TaMoRhCu5 (Cm)

TaMoRhCu5 was built from Mo2RhCo5 (Amm2) by replacing Co by Cu, then making a 2 + 2 superlattice of Mo and Ta (100) planes ({0001} on the underlying hexagonal axes).

Structure relaxed by r2SCAN in a DFT program. Also run on that structure: the hybrid HSE06. Relaxed separately: the machine-learned potential PET-OMat-S.

Computing times, on virtual CPUs of a shared AMD EPYC server
Method | k-points | One run
r2SCAN | 8×8×4 | 4.7 min on 4 CPUs
HSE06 | 8×8×4 | 3.7 min on 16 CPUs
HSE03 | 8×8×4 | 3.4 min on 16 CPUs
PET-OMat-S | n/a | under 1 s on 1 CPU
One run is the wall time to compute the 16-atom cell from scratch, at fixed geometry with those k-points, plus any analysis of its bands, orbitals and charges, which differs between methods.

A machine-learned potential finds that this structure, once disturbed, distorts and gains at least 47 meV per atom. HSE06 tends to make a metal's bands too wide and its moments too large, so a GGA is often nearer to measurement. The density of states is a broadened average over interpolated bands, and can be 20% or more from the value at the Fermi level itself.

The crystal is monoclinic (Cm). Its primitive cell in POSCAR format:
TaMoRhCu5
1.0
5.3229 0.0184 0.0023
-2.6296 4.6281 -0.0023
0.0036 -0.0021 8.5449
Cu Ta Mo Rh
10 2 2 2
Direct
0.4908 0.5092 0.9989
0.4958 0.5042 0.5007
0.003 0.4714 0.9981
0.0019 0.4712 0.5015
0.5286 0.997 0.9981
0.5288 0.9981 0.5015
0.6639 0.8251 0.2516
0.6607 0.82 0.7486
0.1749 0.3361 0.2516
0.18 0.3393 0.7486
0.021 0.979 0.9995
0.669 0.331 0.2486
0.0194 0.9806 0.5008
0.6711 0.3289 0.7512
0.1714 0.8286 0.2513
0.1712 0.8288 0.7493

At 0 K, PET-OMat-S finds a vibration that is very soft or unstable. In r2SCAN it is unstable against its elements.

Property | r2SCAN | HSE06 | PET-OMat-S
Formation energy (eV/atom) | 0.136 | n/a | 0.138
Volume per atom (Å³) | 13.18 | n/a | 13.48
Density of states within 0.4 eV of E_F (states/eV per atom) | 0.74 | 0.53 | n/a

It has no band gap in r2SCAN. It has none in HSE06 or HSE03 either.